Relaxed structures: HfTi2Fe

Films of HfTi2Fe with (110) faces were cut to different thicknesses. Each has the bulk's composition, and bare surfaces. Indices refer to the conventional cell of the ordered crystal (P4/mmm). The in-plane lattice was held at the bulk's, and all atoms relaxed.

The (110) surface of HfTi2Fe (P4/mmm), 4.2 Å film, relaxed in LDA (VASP) (doubtful):
8
Lattice="6.8641 0 0 0 4.1799 0 0 0 15.0895" pbc="T T F"
Ti 1.387 0 6.584
Ti 5.477 0 6.584
Hf 3.432 2.09 6.56
Fe 0 2.09 6.711
Fe 0 0 8.378
Hf 3.432 0 8.53
Ti 1.387 2.09 8.505
Ti 5.477 2.09 8.505

The (110) surface of HfTi2Fe (P4/mmm), 6.3 Å film, relaxed in LDA (VASP) (doubtful):
12
Lattice="6.8641 0 0 0 4.1799 0 0 0 17.1791" pbc="T T F"
Hf 3.432 2.09 6.491
Ti 1.344 0 6.567
Ti 5.52 0 6.567
Fe 0 2.09 6.722
Fe 0 0 8.59
Hf 3.432 0 8.59
Ti 1.481 2.09 8.59
Ti 5.384 2.09 8.59
Fe 0 2.09 10.457
Ti 1.344 0 10.612
Ti 5.52 0 10.612
Hf 3.432 2.09 10.688

The (110) surface of HfTi2Fe (P4/mmm), 8.4 Å film, relaxed in LDA (VASP) (doubtful):
16
Lattice="6.8641 0 0 0 4.1799 0 0 0 19.2686" pbc="T T F"
Hf 3.432 2.09 6.492
Ti 1.338 0 6.572
Ti 5.526 0 6.572
Fe 0 2.09 6.734
Hf 3.432 0 8.518
Fe 0 0 8.569
Ti 1.45 2.09 8.567
Ti 5.414 2.09 8.567
Ti 1.45 0 10.702
Ti 5.414 0 10.702
Fe 0 2.09 10.7
Hf 3.432 2.09 10.751
Fe 0 0 12.534
Ti 1.338 2.09 12.697
Ti 5.526 2.09 12.697
Hf 3.432 0 12.777
